Magnetic moments of KSr3V4O12 (P2)

The starting structure is that of KBa3Bi4O12 (Pmm2), with Bi replaced by V, and Ba replaced by Sr.

VASP relaxed the atoms and the lattice in PBE+U, with PBE PAW potentials (O, K_sv, V_pv, Sr_sv), a 520 eV cutoff, Gaussian smearing of 0.05 eV, U = 3.25 eV on V d and 4×3×4 k-points along the computed cell's own vectors. r2SCAN was run once at that geometry, with no U, from the same starting spins. The spins are collinear and spin–orbit coupling is left out, so no moment has an orbital part. An atom's moment is the part within a sphere round it, so the atoms' moments needn't add up to the cell's. In a test, such moments on V to Ni lay typically 0.2 to 0.4 μB from measured ordered moments. In a test, a search of spin orders like the one below ended with antiparallel spins for three in four known antiferromagnets, and with parallel ones for seven in eight ferromagnets.

Computing times, on virtual CPUs of a shared server
Method | k-points | Work | Runs | Total CPU time
PBE+U (VASP) | 4×3×4 | 1 cell of 20 atoms, relaxed | 24 | 12 h
r2SCAN (VASP) | 4×3×4 | 1 cell of 20 atoms, fixed geometry | 1 | 54 min
A total includes any relaxation, mostly from another method's geometry, and further runs for band edges, spin states, other properties or references, whose cells and meshes can differ.

The PBE+U formation energy is against the pure elements, each relaxed by the same method but with no U on V. It includes the fitted corrections of Wang et al. (2021) that the Materials Project uses: −0.687 eV for each O and −1.700 eV for each V. In a test on known compounds, such values lay typically 0.05 eV per atom from measured enthalpies, and over 0.18 in one case of ten. It doesn't show whether the crystal is stable against other compounds.

Net spin moment of the 20-atom cell: PBE+U gives 3.00 μB, r2SCAN gives 2.99 μB
Formation energy: PBE+U gives −2.771 eV/atom
Volume: PBE+U gives 11.95 Å³ per atom

In PBE+U the state given has parallel spins, and a gap at the computed k-points. Its spins started with sizes of 3 μB on V. The crystal was first relaxed from a start with parallel spins, and two other patterns of signs were then tried at that geometry. The first state was taken further. The nearest other had antiparallel spins that cancel, and lay 83 meV per atom of V above it. An order that wasn't tried may lie lower. While the symmetry was kept, the lowest of these states had partly filled d levels and no gap. So it was relaxed again with no symmetry, which lets the d orbitals fill otherwise. That lowered it by 34 meV per atom, and gave the structure and values here. The orders weren't compared again. Any distortions of under 0.02 Å were then averaged out. The crystal started in the space group Pmm2 and ended in P2. That change may belong to this one state at 0 K, and need not be seen in a sample.

The crystal is monoclinic, P2 (No. 3), with a = 5.512 Å, b = 7.837 Å, c = 5.531 Å, β = 90.0°. These and the sites are of the conventional cell, and the computed one has 20 atoms.

Element | Site | Position | Spin moment in PBE+U (μB) | Spin moment in r2SCAN (μB)
O | 1b | 0, 0.9915, 1/2 | −0.02 | −0.03
O | 1c | 1/2, 0.5090, 0 | −0.02 | −0.04
O | 1b | 0, 0.5098, 1/2 | −0.05 | −0.06
O | 1c | 1/2, 0.9972, 0 | 0.01 | 0.00
O | 2e | 0.2370, 0.2453, 0.7394 | −0.05 | −0.06
O | 2e | 0.7492, 0.7545, 0.2391 | 0.01 | −0.01
O | 2e | 0.2554, 0.2481, 0.2336 | −0.05 | −0.05
O | 2e | 0.2545, 0.7555, 0.2409 | 0.00 | −0.01
K | 1d | 1/2, 1/2, 1/2 | 0.00 | 0.00
V | 1b | 0, 0.2487, 1/2 | 1.01 | 1.03
V | 1c | 1/2, 0.7415, 0 | 0.12 | 0.35
V | 1b | 0, 0.7455, 1/2 | 1.01 | 0.85
V | 1c | 1/2, 0.2440, 0 | 0.99 | 0.97
Sr | 1a | 0, 0.9926, 0 | 0.00 | 0.00
Sr | 1d | 1/2, 0.9901, 1/2 | 0.00 | 0.00
Sr | 1a | 0, 0.5025, 0 | 0.00 | 0.00